TiOsSb (P31m)

TiOsSb was modelled from TiOsP (P-62m) by replacing P by Sb.

We optimised the atoms and lattice with plane-wave PBEsol in VASP, keeping the symmetry. For comparison we relaxed it with the machine-learned potential MACE-MPA-0 and r2SCAN (VASP).

Computing times, on virtual CPUs of a shared Intel Xeon server
Method | k-points | One run
PBEsol (VASP) | 6×6×9 | 2.5 min on 1 CPU
r2SCAN (VASP) | 6×6×9 | 3.4 min on 2 CPUs
MACE-MPA-0 | n/a | under 1 s on 1 CPU
One run is the wall time to compute the 9-atom cell from scratch, at fixed geometry with those k-points, plus any analysis of its bands, orbitals and charges, which differs between methods.

The density of states is a broadened average over interpolated bands, and can be 20% or more from the value at the Fermi level itself.

Property | Method and value
Formation energy (eV/atom) | PBEsol gives −0.210, MACE-MPA-0 gives −0.169, r2SCAN gives −0.265
Volume per atom (Å³) | PBEsol gives 17.82, MACE-MPA-0 gives 18.24, r2SCAN gives 18.20
Bulk modulus (GPa) | MACE-MPA-0 gives 142
Density of states at E_F (states/eV per atom) | PBEsol gives 0.58, r2SCAN gives 0.54

It has no band gap in PBEsol, and the states at the Fermi level are mainly Ti d and Os d.

At 0 K, MACE-MPA-0 finds no imaginary vibration in a supercell of 72 atoms.

The crystal is trigonal (P31m). Its primitive cell in POSCAR format:
TiOsSb
1.0
3.2782 -5.678 0
3.2782 5.678 0
0 0 4.3093
Sb Ti Os
3 3 3
Direct
0.3333 0.6667 0.0902
0.6667 0.3333 0.0902
0 0 0.4031
0 0.43 0.5787
0.57 0.57 0.5787
0.43 0 0.5787
0 0.7494 0.8934
0.2506 0.2506 0.8934
0.7494 0 0.8934